Cs2TiIBr4Cl (I4mm)

This crystal was derived from Rb2TiBr6 (Fm-3m) by replacing 33.3% of the Br by Cl in an ordered pattern, then replacing Rb by Cs, then replacing 50% of the Cl by I in an ordered pattern.

Method
The geometry is from r2SCAN (our DFT code, 500 eV cutoff) under symmetry constraints. Single-point runs followed with the hybrid HSE06 (Quantum ESPRESSO). Values from PBEsol (our DFT code) follow a separate relaxation.

Computing times, on virtual CPUs of a shared AMD EPYC server
Method | k-points | One run
r2SCAN (our DFT code) | 4×4×4 | 49 s on 1 CPU
PBEsol (our DFT code) | 4×4×4 | 29 s on 1 CPU
r2SCAN+D3(BJ)-ATM (our DFT code) | 4×4×4 | 88 s on 1 CPU
MS1 (VASP) | 4×4×4 | not given
HSE06 (Quantum ESPRESSO) | 3×3×3 | not given
DD-RSH-CAM+SOC (our DFT code) | 3×3×3 | 4.6 min on 4 CPUs
One run is the wall time to compute the 9-atom cell from scratch, at fixed geometry with those k-points, plus any analysis of its bands, orbitals and charges, which differs between methods. One run of DD-RSH-CAM+SOC (our DFT code) leaves out the run for its permittivity.

Spin-orbit coupling is left out of the properties listed below, though the crystal holds I. The formation energy's elemental references include the Br2 molecule and the I2 molecule.

Structure
data_Cs2TiIBr4Cl
_symmetry_space_group_name_H-M 'I4mm'
_symmetry_Int_Tables_number 107
_cell_length_a 7.775
_cell_length_b 7.775
_cell_length_c 10.865
_cell_angle_alpha 90
_cell_angle_beta 90
_cell_angle_gamma 90
loop_
_atom_site_label
_atom_site_fract_x
_atom_site_fract_y
_atom_site_fract_z
Ti1 0 0 0.9904
I1 0 0 0.2492
Cl1 0 0 0.7765
Br1 0.2708 0.2708 0.4974
Cs1 0 0.5 0.2472

Properties
Property | Method and value
Band gap (eV) | r2SCAN gives 1.38, HSE06 gives 2.26, PBEsol gives 1.06
Formation energy (eV/atom) | r2SCAN gives −1.856, PBEsol gives −1.671
Volume per atom (Å³) | r2SCAN gives 36.49, PBEsol gives 34.39
Mean static permittivity | r2SCAN gives 7.7

In r2SCAN the gap is indirect; the valence edge is mainly I p and Br p; the conduction edge is mainly Ti d. The hybrid DD-RSH-CAM+SOC in our DFT code disagrees on the band gap, giving 3.42 eV. The machine-learned potential PET-OMAD-S+D3(BJ) disagrees on the volume per atom, giving 31.17 Å³.

Stability
At 0 K, r2SCAN finds no imaginary vibration at the zone centre. Its r2SCAN energy of mixing from Cs2TiBr4Cl2 and Cs2TiI2Br4 in the I4/mmm structure is +5 meV/atom.